Relaxed structures: PdPt3In4

A uniaxial stress strained PdPt3In4 along [110]. Positive strain is tensile. The atoms and the rest of the lattice relaxed, so that the only stress is the imposed one.

PdPt3In4 (Im-3m), relaxed in HISS+SOC:
{"group": "Im-3m", "cell": {"a": 6.526}, "sites": [["In", "8c", 0.25, 0.25, 0.25], ["Pd", "2a", 0, 0, 0], ["Pt", "6b", 0, 0, 0.5]]}

PdPt3In4 (Im-3m), -0.75% uniaxial strain along [110], relaxed in r2SCAN:
{"group": "Fmmm", "cell": {"a": 6.607, "b": 9.204, "c": 9.26}, "sites": [["In", "8d", 0.25, 0, 0.25], ["In", "8e", 0.25, 0.25, 0], ["Pd", "4b", 0, 0, 0.5], ["Pt", "4a", 0, 0, 0], ["Pt", "8c", 0, 0.25, 0.25]]}

PdPt3In4 (Im-3m), -0.75% uniaxial strain along [110], relaxed in PBEsol:
{"group": "Fmmm", "cell": {"a": 6.577, "b": 9.157, "c": 9.209}, "sites": [["In", "8d", 0.25, 0, 0.25], ["In", "8e", 0.25, 0.25, 0], ["Pd", "4b", 0, 0, 0.5], ["Pt", "4a", 0, 0, 0], ["Pt", "8c", 0, 0.25, 0.25]]}

PdPt3In4 (Im-3m), -0.75% uniaxial strain along [110], relaxed in HSE06:
{"group": "Fmmm", "cell": {"a": 6.663, "b": 9.191, "c": 9.201}, "sites": [["In", "8d", 0.25, 0, 0.25], ["In", "8e", 0.25, 0.25, 0], ["Pd", "4b", 0, 0, 0.5], ["Pt", "4a", 0, 0, 0], ["Pt", "8c", 0, 0.25, 0.25]]}

PdPt3In4 (Im-3m), -0.75% uniaxial strain along [110], relaxed in HISS+SOC:
{"group": "Fmmm", "cell": {"a": 6.629, "b": 9.156, "c": 9.161}, "sites": [["In", "8d", 0.25, 0, 0.25], ["In", "8e", 0.25, 0.25, 0], ["Pd", "4b", 0, 0, 0.5], ["Pt", "4a", 0, 0, 0], ["Pt", "8c", 0, 0.25, 0.25]]}

PdPt3In4 (Im-3m), +0.75% uniaxial strain along [110], relaxed in r2SCAN:
{"group": "Fmmm", "cell": {"a": 6.487, "b": 9.312, "c": 9.343}, "sites": [["In", "8d", 0.25, 0, 0.25], ["In", "8e", 0.25, 0.25, 0], ["Pd", "4b", 0, 0, 0.5], ["Pt", "4a", 0, 0, 0], ["Pt", "8c", 0, 0.25, 0.25]]}

PdPt3In4 (Im-3m), +0.75% uniaxial strain along [110], relaxed in PBEsol:
{"group": "Fmmm", "cell": {"a": 6.45, "b": 9.27, "c": 9.296}, "sites": [["In", "8d", 0.25, 0, 0.25], ["In", "8e", 0.25, 0.25, 0], ["Pd", "4b", 0, 0, 0.5], ["Pt", "4a", 0, 0, 0], ["Pt", "8c", 0, 0.25, 0.25]]}

PdPt3In4 (Im-3m), +0.75% uniaxial strain along [110], relaxed in HSE06:
{"group": "Fmmm", "cell": {"a": 6.442, "b": 9.34, "c": 9.359}, "sites": [["In", "8d", 0.25, 0, 0.25], ["In", "8e", 0.25, 0.25, 0], ["Pd", "4b", 0, 0, 0.5], ["Pt", "4a", 0, 0, 0], ["Pt", "8c", 0, 0.25, 0.25]]}

PdPt3In4 (Im-3m), +0.75% uniaxial strain along [110], relaxed in HISS+SOC:
{"group": "Fmmm", "cell": {"a": 6.439, "b": 9.29, "c": 9.299}, "sites": [["In", "8d", 0.25, 0, 0.25], ["In", "8e", 0.25, 0.25, 0], ["Pd", "4b", 0, 0, 0.5], ["Pt", "4a", 0, 0, 0], ["Pt", "8c", 0, 0.25, 0.25]]}

PdPt3In4 (Im-3m), +1.5% uniaxial strain along [110], relaxed in r2SCAN:
{"group": "Fmmm", "cell": {"a": 6.424, "b": 9.345, "c": 9.412}, "sites": [["In", "8d", 0.25, 0, 0.25], ["In", "8e", 0.25, 0.25, 0], ["Pd", "4b", 0, 0, 0.5], ["Pt", "4a", 0, 0, 0], ["Pt", "8c", 0, 0.25, 0.25]]}

PdPt3In4 (Im-3m), +1.5% uniaxial strain along [110], relaxed in PBEsol:
{"group": "Fmmm", "cell": {"a": 6.388, "b": 9.301, "c": 9.365}, "sites": [["In", "8d", 0.25, 0, 0.25], ["In", "8e", 0.25, 0.25, 0], ["Pd", "4b", 0, 0, 0.5], ["Pt", "4a", 0, 0, 0], ["Pt", "8c", 0, 0.25, 0.25]]}

PdPt3In4 (Im-3m), +1.5% uniaxial strain along [110], relaxed in HSE06:
{"group": "Fmmm", "cell": {"a": 6.412, "b": 9.355, "c": 9.41}, "sites": [["In", "8d", 0.25, 0, 0.25], ["In", "8e", 0.25, 0.25, 0], ["Pd", "4b", 0, 0, 0.5], ["Pt", "4a", 0, 0, 0], ["Pt", "8c", 0, 0.25, 0.25]]}

PdPt3In4 (Im-3m), +1.5% uniaxial strain along [110], relaxed in HISS+SOC:
{"group": "Fmmm", "cell": {"a": 6.393, "b": 9.305, "c": 9.368}, "sites": [["In", "8d", 0.25, 0, 0.25], ["In", "8e", 0.25, 0.25, 0], ["Pd", "4b", 0, 0, 0.5], ["Pt", "4a", 0, 0, 0], ["Pt", "8c", 0, 0.25, 0.25]]}

PdPt3In4 (Im-3m), +1.5% uniaxial strain along [110], other dimensions held, relaxed in r2SCAN:
{"group": "Fmmm", "cell": {"a": 6.557, "b": 9.273, "c": 9.412}, "sites": [["In", "8d", 0.25, 0, 0.25], ["In", "8e", 0.25, 0.25, 0], ["Pd", "4b", 0, 0, 0.5], ["Pt", "4a", 0, 0, 0], ["Pt", "8c", 0, 0.25, 0.25]]}

PdPt3In4 (Im-3m), +1.5% uniaxial strain along [110], other dimensions held, relaxed in HSE06:
{"group": "Fmmm", "cell": {"a": 6.555, "b": 9.271, "c": 9.41}, "sites": [["In", "8d", 0.25, 0, 0.25], ["In", "8e", 0.25, 0.25, 0], ["Pd", "4b", 0, 0, 0.5], ["Pt", "4a", 0, 0, 0], ["Pt", "8c", 0, 0.25, 0.25]]}
